Relaxed structures: TiMoN2

The amount of Nb in TiMoN2 was varied, by putting it in place of one Mo atom (site 1 of 3) in cells of 36 and 24 atoms. In each cell the atoms and the lattice relaxed.

Nb substituting for Mo (site 1 of 3) in TiMoN2 (P-6), 11.1% Nb, relaxed in r2SCAN (VASP):
{"group": "R3", "cell": {"a": 8.802, "c": 17.038}, "sites": [["Mo", "3a", 0, 0, 0.1664], ["Mo", "3a", 0, 0, 0.5], ["Mo", "3a", 0, 0, 0.6669], ["Mo", "3a", 0, 0, 0.8335], ["Mo", "3a", 0, 0, 0.9997], ["Mo", "9b", 0.0003, 0.3334, 0.8333], ["N", "9b", 0.2033, 0.4603, 0.0848], ["N", "9b", 0.2036, 0.4603, 0.9152], ["N", "9b", 0.2051, 0.0775, 0.7508], ["N", "9b", 0.2053, 0.0774, 0.5829], ["N", "9b", 0.2055, 0.0777, 0.9158], ["N", "9b", 0.2056, 0.0779, 0.0838], ["Nb", "3a", 0, 0, 0.3333], ["Ti", "9b", 0, 0.6665, 0.9177], ["Ti", "9b", 0.0002, 0.6669, 0.0824], ["Ti", "9b", 0.0008, 0.3319, 0.6667]]}

Nb substituting for Mo (site 1 of 3) in TiMoN2 (P-6), 11.1% Nb, relaxed in PBEsol (VASP):
{"group": "R3", "cell": {"a": 8.743, "c": 16.899}, "sites": [["Mo", "3a", 0, 0, 0.0002], ["Mo", "3a", 0, 0, 0.1668], ["Mo", "3a", 0, 0, 0.333], ["Mo", "3a", 0, 0, 0.4998], ["Mo", "3a", 0, 0, 0.8334], ["Mo", "9b", 0, 0.3337, 0.8333], ["N", "9b", 0.2028, 0.4607, 0.4182], ["N", "9b", 0.2031, 0.4606, 0.2485], ["N", "9b", 0.2046, 0.0766, 0.084], ["N", "9b", 0.2047, 0.0764, 0.9164], ["N", "9b", 0.2048, 0.0766, 0.2493], ["N", "9b", 0.2049, 0.0767, 0.417], ["Nb", "3a", 0, 0, 0.6667], ["Ti", "9b", 0, 0.6668, 0.9173], ["Ti", "9b", 0.0001, 0.6665, 0.0827], ["Ti", "9b", 0.0007, 0.3324, 0]]}

Nb substituting for Mo (site 1 of 3) in TiMoN2 (P-6), 16.7% Nb, relaxed in r2SCAN (VASP):
{"group": "P-6", "cell": {"a": 5.085, "c": 11.37}, "sites": [["Mo", "1e", "2/3", "1/3", 0], ["Mo", "2h", "1/3", "2/3", 0.2498], ["Mo", "2i", "2/3", "1/3", 0.2495], ["N", "6l", 0.0003, 0.6166, 0.1254], ["N", "6l", 0.0018, 0.616, 0.3723], ["Nb", "1f", "2/3", "1/3", 0.5], ["Ti", "1c", "1/3", "2/3", 0], ["Ti", "1d", "1/3", "2/3", 0.5], ["Ti", "2g", 0, 0, 0.1231], ["Ti", "2g", 0, 0, 0.3756]]}

Nb substituting for Mo (site 1 of 3) in TiMoN2 (P-6), 16.7% Nb, relaxed in PBEsol (VASP):
{"group": "P-6", "cell": {"a": 5.051, "c": 11.279}, "sites": [["Mo", "1e", "2/3", "1/3", 0], ["Mo", "2h", "1/3", "2/3", 0.2496], ["Mo", "2i", "2/3", "1/3", 0.2495], ["N", "6l", 0, 0.615, 0.1252], ["N", "6l", 0.002, 0.6148, 0.3723], ["Nb", "1f", "2/3", "1/3", 0.5], ["Ti", "1c", "1/3", "2/3", 0], ["Ti", "1d", "1/3", "2/3", 0.5], ["Ti", "2g", 0, 0, 0.1234], ["Ti", "2g", 0, 0, 0.3749]]}
